Magnetic moments of Sr3CoVO7 (Aea2)

The starting structure is that of Sr3MnFeO7 (Aea2), with Mn replaced by V, and Fe replaced by Co.

Method
VASP relaxed the atoms and the lattice in PBE+U, with PBE PAW potentials (O, V_pv, Co, Sr_sv), a 520 eV cutoff, Gaussian smearing of 0.05 eV, U = 3.25 eV on V d, U = 3.32 eV on Co d and 4×4×4 k-points along the computed cell's own vectors. r2SCAN was run once at that geometry, with no U, from the same starting spins. The spins are collinear and spin–orbit coupling is left out, so no moment has an orbital part. An atom's moment is the part within a sphere round it, so the atoms' moments needn't add up to the cell's. In a test, such moments on V to Ni lay typically 0.2 to 0.4 μB from measured ordered moments. In a test, a search of spin orders like the one below ended with antiparallel spins for three in four known antiferromagnets, and with parallel ones for seven in eight ferromagnets.

Computing times, on virtual CPUs of a shared Intel Xeon server
Method | k-points | Work | Runs | Total CPU time
PBE+U (VASP) | 4×4×4 | 1 cell of 24 atoms, relaxed | 22 | 47 h
r2SCAN (VASP) | 4×4×4 | 1 cell of 24 atoms, fixed geometry | 1 | 2.4 h
A total includes any relaxation, mostly from another method's geometry, and further runs for band edges, spin states, other properties or references, whose cells and meshes can differ.

In a metal, r2SCAN tends to overstate moments. The PBE+U formation energy is against the pure elements, each relaxed by the same method but with no U on V or Co. It includes the fitted corrections of Wang et al. (2021) that the Materials Project uses: −0.687 eV for each O, −1.700 eV for each V and −1.638 eV for each Co. In a test on known compounds, such values lay typically 0.05 eV per atom from measured enthalpies, and over 0.18 in one case of ten. It doesn't show whether the crystal is stable against other compounds.

Structure
The crystal is orthorhombic (Aea2). Its 24-atom cell in extended XYZ format, in Å:
24
Lattice="5.4518 0 0 0 2.7259 10.5668 0 -2.7259 10.5668" pbc="T T T"
O 0 0 4.216
O 2.726 0 14.783
O 2.726 0 6.54
O 0 0 17.107
O 2.726 0 10.297
O 0 0 20.864
O 4.023 1.296 12.557
O 1.429 -1.296 12.557
O 4.155 -1.43 12.557
O 1.297 1.43 12.557
O 4.091 1.363 8.447
O 1.361 -1.363 8.447
O 4.087 -1.363 8.447
O 1.365 1.363 8.447
V 2.726 0 8.504
V 0 0 19.071
Co 0 0 2.219
Co 2.726 0 12.785
Sr 2.726 0 3.881
Sr 0 0 14.448
Sr 0 0 6.624
Sr 2.726 0 17.191
Sr 0 0 10.779
Sr 2.726 0 0.212

Spin moments in μB, in the same order of atoms:
PBE+U: 0.14 −0.14 0.00 0.00 −0.01 0.01 −0.11 −0.11 0.11 0.11 0.00 0.00 0.00 0.00 0.00 0.00 2.89 −2.89 0.00 0.00 0.01 −0.01 0.00 0.00
r2SCAN: 0.15 −0.15 0.00 0.00 −0.02 0.02 −0.13 −0.13 0.13 0.13 0.00 0.00 0.00 0.00 0.00 0.00 2.79 −2.79 0.00 0.00 0.01 −0.01 0.00 0.00

Results
Property | Method and value
Net spin moment of the 24-atom cell | PBE+U gives 0.00 μB, r2SCAN gives 0.00 μB
Formation energy | PBE+U gives −2.643 eV/atom
Volume | PBE+U gives 13.09 Å³ per atom

In PBE+U the state given has antiparallel spins that cancel, and no gap or one of under 0.1 eV. Its spins started with sizes of 4 μB on Co. The crystal was first relaxed from a start with parallel spins, and one other pattern of signs was then tried at that geometry. That lay 83 meV per atom of Co below the first state, so it was relaxed in its turn and is the one given. The first had parallel spins, with a net moment of 8.00 μB for this cell. An order that wasn't tried may lie lower. The same was done from low starting moments on Co, which ended 26 meV per atom higher, with up to 2.2 μB on Co. The relaxation kept the symmetry of the atoms and their starting spins. Any distortions of under 0.02 Å were then averaged out.